Orthorhombic Sc2SeSF2 from first principles

Sc2SeSF2 was modelled from YSF (P4/nmm) by replacing Y by Sc, then making a 3 + 3 superlattice of S and Se (100) planes.

We optimised the atoms and lattice with plane-wave HSE06, keeping the symmetry. We then ran the hybrid HISS+SOC on the result. For comparison we relaxed it with r2SCAN.

Computing times, on virtual CPUs of a shared Intel Xeon server
Method | k-points | One run
HSE06 | 6×4×2 | 6.8 min on 2 CPUs
r2SCAN | 6×4×2 | 3.2 min on 1 CPU
HISS+SOC | 5×3×2 | 14 min on 8 CPUs
One run is the wall time to compute the 18-atom cell from scratch, at fixed geometry with those k-points, plus any analysis of its bands, orbitals and charges, which differs between methods. Semilocal runs correct the energies, forces and stresses of HISS+SOC for a coarse k-mesh, and a single run's time leaves them out.

The formation energy's elemental references include the S8 molecule. HISS is a doubly range-separated hybrid on PBE, with exact exchange only at middle range.

The crystal is orthorhombic (Pmm2). Its primitive cell in POSCAR format:
Sc2SeSF2
1.0
3.5815 0 0
0 6.7116 0
0 0 10.7838
F Se S Sc
6 3 3 6
Direct
0 0.9976 0.9968
0 0.0043 0.3333
0 0.9976 0.6699
0.5 0.9969 0.1635
0.5 0.9969 0.5031
0.5 0.004 0.8333
0 0.3643 0.1626
0 0.3643 0.5041
0.5 0.6377 0.3333
0 0.361 0.8333
0.5 0.6407 0.9958
0.5 0.6407 0.6709
0 0.7835 0.1594
0 0.7835 0.5072
0 0.7718 0.8333
0.5 0.2219 0.993
0.5 0.2116 0.3333
0.5 0.2219 0.6736

Property | HSE06 | r2SCAN | HISS+SOC
Band gap (eV) | 1.30 | 0.86 | 1.65
Formation energy (eV/atom) | −2.841 | −2.937 | n/a
Volume per atom (Å³) | 14.40 | 14.46 | n/a
Harmonic-mean electron mass (m_e) | 0.441 | 0.511 | 0.431

In HSE06 the gap is direct in this ordered cell. PBEsol in a DFT program disagrees on the band gap, giving 0.32 eV.

At 0 K, the machine-learned potential PET-MAD-S 1.6 finds no imaginary vibration in a supercell of 72 atoms.